Relaxed structures: Ti2Ta2Ru5Al

A uniaxial stress strained Ti2Ta2Ru5Al along [001]. Positive strain is tensile. Indices refer to the conventional cell of the ordered crystal (Amm2). The atoms and the rest of the lattice relaxed, so that the only stress is the imposed one.

Ti2Ta2Ru5Al (Amm2), relaxed in PBEsol (VASP):
{"group": "Amm2", "cell": {"a": 3.085, "b": 4.341, "c": 21.672}, "sites": [["Al", "2b", 0.5, 0, 0.1029], ["Ru", "2a", 0, 0, 0.0012], ["Ru", "2a", 0, 0, 0.2004], ["Ru", "2a", 0, 0, 0.3997], ["Ru", "2a", 0, 0, 0.6015], ["Ru", "2a", 0, 0, 0.7979], ["Ta", "2b", 0.5, 0, 0.5041], ["Ta", "2b", 0.5, 0, 0.898], ["Ti", "2b", 0.5, 0, 0.2967], ["Ti", "2b", 0.5, 0, 0.6978]]}

Ti2Ta2Ru5Al (Amm2), -2% uniaxial strain along [001], relaxed in r2SCAN (VASP):
{"group": "Amm2", "cell": {"a": 3.121, "b": 4.4, "c": 21.373}, "sites": [["Al", "2b", 0.5, 0, 0.1027], ["Ru", "2a", 0, 0, 0.0013], ["Ru", "2a", 0, 0, 0.2], ["Ru", "2a", 0, 0, 0.3999], ["Ru", "2a", 0, 0, 0.6013], ["Ru", "2a", 0, 0, 0.798], ["Ta", "2b", 0.5, 0, 0.5042], ["Ta", "2b", 0.5, 0, 0.8982], ["Ti", "2b", 0.5, 0, 0.2967], ["Ti", "2b", 0.5, 0, 0.6977]]}

Ti2Ta2Ru5Al (Amm2), -2% uniaxial strain along [001], relaxed in PBEsol (VASP):
{"group": "Amm2", "cell": {"a": 3.105, "b": 4.37, "c": 21.239}, "sites": [["Al", "2b", 0.5, 0, 0.1028], ["Ru", "2a", 0, 0, 0.0013], ["Ru", "2a", 0, 0, 0.2003], ["Ru", "2a", 0, 0, 0.3996], ["Ru", "2a", 0, 0, 0.6016], ["Ru", "2a", 0, 0, 0.7978], ["Ta", "2b", 0.5, 0, 0.5039], ["Ta", "2b", 0.5, 0, 0.8979], ["Ti", "2b", 0.5, 0, 0.2968], ["Ti", "2b", 0.5, 0, 0.698]]}

Ti2Ta2Ru5Al (Amm2), -1% uniaxial strain along [001], relaxed in r2SCAN (VASP):
{"group": "Amm2", "cell": {"a": 3.112, "b": 4.385, "c": 21.591}, "sites": [["Al", "2b", 0.5, 0, 0.1028], ["Ru", "2a", 0, 0, 0.0012], ["Ru", "2a", 0, 0, 0.2001], ["Ru", "2a", 0, 0, 0.3999], ["Ru", "2a", 0, 0, 0.6012], ["Ru", "2a", 0, 0, 0.7981], ["Ta", "2b", 0.5, 0, 0.5043], ["Ta", "2b", 0.5, 0, 0.8982], ["Ti", "2b", 0.5, 0, 0.2966], ["Ti", "2b", 0.5, 0, 0.6976]]}

Ti2Ta2Ru5Al (Amm2), -1% uniaxial strain along [001], relaxed in PBEsol (VASP):
{"group": "Amm2", "cell": {"a": 3.094, "b": 4.356, "c": 21.456}, "sites": [["Al", "2b", 0.5, 0, 0.1029], ["Ru", "2a", 0, 0, 0.0012], ["Ru", "2a", 0, 0, 0.2004], ["Ru", "2a", 0, 0, 0.3997], ["Ru", "2a", 0, 0, 0.6015], ["Ru", "2a", 0, 0, 0.7978], ["Ta", "2b", 0.5, 0, 0.504], ["Ta", "2b", 0.5, 0, 0.8979], ["Ti", "2b", 0.5, 0, 0.2967], ["Ti", "2b", 0.5, 0, 0.6979]]}

Ti2Ta2Ru5Al (Amm2), +1% uniaxial strain along [001], relaxed in r2SCAN (VASP):
{"group": "Amm2", "cell": {"a": 3.096, "b": 4.354, "c": 22.027}, "sites": [["Al", "2b", 0.5, 0, 0.1029], ["Ru", "2a", 0, 0, 0.0011], ["Ru", "2a", 0, 0, 0.2001], ["Ru", "2a", 0, 0, 0.4], ["Ru", "2a", 0, 0, 0.6011], ["Ru", "2a", 0, 0, 0.7982], ["Ta", "2b", 0.5, 0, 0.5044], ["Ta", "2b", 0.5, 0, 0.8982], ["Ti", "2b", 0.5, 0, 0.2965], ["Ti", "2b", 0.5, 0, 0.6975]]}

Ti2Ta2Ru5Al (Amm2), +1% uniaxial strain along [001], relaxed in PBEsol (VASP):
{"group": "Amm2", "cell": {"a": 3.076, "b": 4.327, "c": 21.889}, "sites": [["Al", "2b", 0.5, 0, 0.103], ["Ru", "2a", 0, 0, 0.0011], ["Ru", "2a", 0, 0, 0.2004], ["Ru", "2a", 0, 0, 0.3997], ["Ru", "2a", 0, 0, 0.6014], ["Ru", "2a", 0, 0, 0.7979], ["Ta", "2b", 0.5, 0, 0.5041], ["Ta", "2b", 0.5, 0, 0.898], ["Ti", "2b", 0.5, 0, 0.2966], ["Ti", "2b", 0.5, 0, 0.6978]]}

Ti2Ta2Ru5Al (Amm2), +2% uniaxial strain along [001], relaxed in r2SCAN (VASP):
{"group": "Amm2", "cell": {"a": 3.09, "b": 4.339, "c": 22.245}, "sites": [["Al", "2b", 0.5, 0, 0.103], ["Ru", "2a", 0, 0, 0.0011], ["Ru", "2a", 0, 0, 0.2001], ["Ru", "2a", 0, 0, 0.4], ["Ru", "2a", 0, 0, 0.601], ["Ru", "2a", 0, 0, 0.7982], ["Ta", "2b", 0.5, 0, 0.5045], ["Ta", "2b", 0.5, 0, 0.8982], ["Ti", "2b", 0.5, 0, 0.2965], ["Ti", "2b", 0.5, 0, 0.6974]]}

Ti2Ta2Ru5Al (Amm2), +2% uniaxial strain along [001], relaxed in PBEsol (VASP):
{"group": "Amm2", "cell": {"a": 3.068, "b": 4.313, "c": 22.106}, "sites": [["Al", "2b", 0.5, 0, 0.103], ["Ru", "2a", 0, 0, 0.0012], ["Ru", "2a", 0, 0, 0.2004], ["Ru", "2a", 0, 0, 0.3996], ["Ru", "2a", 0, 0, 0.6013], ["Ru", "2a", 0, 0, 0.798], ["Ta", "2b", 0.5, 0, 0.5041], ["Ta", "2b", 0.5, 0, 0.8981], ["Ti", "2b", 0.5, 0, 0.2965], ["Ti", "2b", 0.5, 0, 0.6977]]}

Ti2Ta2Ru5Al (Amm2), +2% uniaxial strain along [001], other dimensions held, relaxed in r2SCAN (VASP):
{"group": "Amm2", "cell": {"a": 3.103, "b": 4.369, "c": 22.245}, "sites": [["Al", "2b", 0.5, 0, 0.1029], ["Ru", "2a", 0, 0, 0.0009], ["Ru", "2a", 0, 0, 0.2002], ["Ru", "2a", 0, 0, 0.4001], ["Ru", "2a", 0, 0, 0.6009], ["Ru", "2a", 0, 0, 0.7983], ["Ta", "2b", 0.5, 0, 0.5044], ["Ta", "2b", 0.5, 0, 0.8982], ["Ti", "2b", 0.5, 0, 0.2965], ["Ti", "2b", 0.5, 0, 0.6975]]}

Ti2Ta2Ru5Al (Amm2), +2% uniaxial strain along [001], other dimensions held, relaxed in PBEsol (VASP):
{"group": "Amm2", "cell": {"a": 3.085, "b": 4.341, "c": 22.106}, "sites": [["Al", "2b", 0.5, 0, 0.103], ["Ru", "2a", 0, 0, 0.0009], ["Ru", "2a", 0, 0, 0.2005], ["Ru", "2a", 0, 0, 0.3998], ["Ru", "2a", 0, 0, 0.6012], ["Ru", "2a", 0, 0, 0.7981], ["Ta", "2b", 0.5, 0, 0.5041], ["Ta", "2b", 0.5, 0, 0.898], ["Ti", "2b", 0.5, 0, 0.2966], ["Ti", "2b", 0.5, 0, 0.6978]]}
